Relaxed structures: Pt5In

The amount of Co in Pt5In was varied, by putting it in place of one Pt atom (next to 3 In and 9 Pt) in cells of 36, 18 and 6 atoms. In each cell the atoms and the lattice relaxed.

Pt5In (P-62m), relaxed in AM05 (VASP):
{"group": "P-62m", "cell": {"a": 4.844, "c": 4.61}, "sites": [["In", "1a", 0, 0, 0], ["Pt", "2c", "1/3", "2/3", 0], ["Pt", "3g", 0, 0.3458, 0.5]]}

Pt5In (P-62m), relaxed in HSE06 (our DFT code):
{"group": "P-62m", "cell": {"a": 4.85, "c": 4.676}, "sites": [["In", "1a", 0, 0, 0], ["Pt", "2c", "1/3", "2/3", 0], ["Pt", "3g", 0, 0.3441, 0.5]]}

Co substituting for Pt (next to 3 In and 9 Pt) in Pt5In (P-62m), 3.33% Co, spin-polarized, relaxed in r2SCAN (our DFT code):
{"group": "P-6", "cell": {"a": 8.408, "c": 9.357}, "sites": [["Co", "1a", 0, 0, 0], ["In", "3j", 0.3464, 0.0021, 0], ["In", "3k", 0.3354, 0.0015, 0.5], ["Pt", "1b", 0, 0, 0.5], ["Pt", "1c", "1/3", "2/3", 0], ["Pt", "1d", "1/3", "2/3", 0.5], ["Pt", "1e", "2/3", "1/3", 0], ["Pt", "1f", "2/3", "1/3", 0.5], ["Pt", "3j", 0.0044, 0.6925, 0], ["Pt", "3k", 0.002, 0.6689, 0.5], ["Pt", "6l", 0.2174, 0.7697, 0.2494], ["Pt", "6l", 0.2174, 0.1091, 0.247], ["Pt", "6l", 0.5491, 0.4343, 0.2492]]}

Co substituting for Pt (next to 3 In and 9 Pt) in Pt5In (P-62m), 3.33% Co, spin-polarized, relaxed in PBEsol (our DFT code):
{"group": "P-6", "cell": {"a": 8.381, "c": 9.243}, "sites": [["Co", "1a", 0, 0, 0], ["In", "3j", 0.3408, 0.0013, 0], ["In", "3k", 0.3347, 0.0014, 0.5], ["Pt", "1b", 0, 0, 0.5], ["Pt", "1c", "1/3", "2/3", 0], ["Pt", "1d", "1/3", "2/3", 0.5], ["Pt", "1e", "2/3", "1/3", 0], ["Pt", "1f", "2/3", "1/3", 0.5], ["Pt", "3j", 0.003, 0.6838, 0], ["Pt", "3k", 0.0012, 0.6687, 0.5], ["Pt", "6l", 0.2161, 0.1103, 0.2454], ["Pt", "6l", 0.2178, 0.7698, 0.2499], ["Pt", "6l", 0.5494, 0.4345, 0.2493]]}

Co substituting for Pt (next to 3 In and 9 Pt) in Pt5In (P-62m), 3.33% Co, spin-polarized, relaxed in HSE06 (our DFT code) (doubtful):
{"group": "P-6", "cell": {"a": 8.4, "c": 9.339}, "sites": [["Co", "1a", 0, 0, 0], ["In", "3j", 0.3481, 0.3466, 0], ["In", "3k", 0.3356, 0.3347, 0.5], ["Pt", "1b", 0, 0, 0.5], ["Pt", "1c", "1/3", "2/3", 0], ["Pt", "1d", "1/3", "2/3", 0.5], ["Pt", "1e", "2/3", "1/3", 0], ["Pt", "1f", "2/3", "1/3", 0.5], ["Pt", "3j", 0.0032, 0.3103, 0], ["Pt", "3k", 0.0023, 0.3338, 0.5], ["Pt", "6l", 0.2169, 0.4476, 0.2489], ["Pt", "6l", 0.2182, 0.1087, 0.2483], ["Pt", "6l", 0.5491, 0.1152, 0.2494]]}

Co substituting for Pt (next to 3 In and 9 Pt) in Pt5In (P-62m), 6.67% Co, spin-polarized, relaxed in r2SCAN (our DFT code):
{"group": "R3", "cell": {"a": 8.403, "c": 13.982}, "sites": [["Co", "3a", 0, 0, 0.3384], ["In", "9b", 0.0005, 0.6585, 0.3327], ["Pt", "3a", 0, 0, 0.0013], ["Pt", "3a", 0, 0, 0.6656], ["Pt", "9b", 0.0176, 0.3491, 0.9998], ["Pt", "9b", 0.1016, 0.2185, 0.8328], ["Pt", "9b", 0.1047, 0.2171, 0.169], ["Pt", "9b", 0.1065, 0.2176, 0.4971]]}

Co substituting for Pt (next to 3 In and 9 Pt) in Pt5In (P-62m), 6.67% Co, spin-polarized, relaxed in PBEsol (our DFT code):
{"group": "R3", "cell": {"a": 8.37, "c": 13.81}, "sites": [["Co", "3a", 0, 0, 0.3341], ["In", "9b", 0.0004, 0.6618, 0.3331], ["Pt", "3a", 0, 0, 0.0007], ["Pt", "3a", 0, 0, 0.6657], ["Pt", "9b", 0.0133, 0.3443, 0.0002], ["Pt", "9b", 0.1008, 0.2183, 0.8327], ["Pt", "9b", 0.1044, 0.2164, 0.497], ["Pt", "9b", 0.1044, 0.2162, 0.17]]}

Co substituting for Pt (next to 3 In and 9 Pt) in Pt5In (P-62m), 20% Co, spin-polarized, relaxed in r2SCAN (our DFT code):
6
Lattice="0 0 4.5693 4.8356 0 0 2.4178 4.1877 0" pbc="T T T"
In 0 0 0
Pt 2.418 1.396 0
Co 4.836 2.792 0
Pt 4.033 1.448 2.285
Pt 6.401 2.769 2.285
Pt 4.073 4.159 2.285

Co substituting for Pt (next to 3 In and 9 Pt) in Pt5In (P-62m), 20% Co, spin-polarized, relaxed in PBEsol (our DFT code):
6
Lattice="0 0 4.53 4.7976 0 0 2.3988 4.1548 0" pbc="T T T"
In 0 0 0
Pt 2.399 1.385 0
Co 4.798 2.77 0
Pt 3.995 1.452 2.265
Pt 6.34 2.733 2.265
Pt 4.058 4.124 2.265

Co substituting for Pt (next to 3 In and 9 Pt) in Pt5In (P-62m), 20% Co, spin-polarized, relaxed in AM05 (VASP):
6
Lattice="0 0 4.5213 4.7861 0 0 2.393 4.1448 0" pbc="T T T"
In 0 0 0
Pt 2.393 1.382 0
Co 4.786 2.763 0
Pt 3.984 1.449 2.261
Pt 6.325 2.725 2.261
Pt 4.049 4.115 2.261

Co substituting for Pt (next to 3 In and 9 Pt) in Pt5In (P-62m), 20% Co, spin-polarized, relaxed in HSE06 (our DFT code):
6
Lattice="0 0 4.6187 4.815 0 0 2.4075 4.1699 0" pbc="T T T"
In 0 0 0
Pt 2.407 1.39 0
Co 4.815 2.78 0
Pt 4.012 1.427 2.309
Pt 6.388 2.761 2.309
Pt 4.045 4.152 2.309
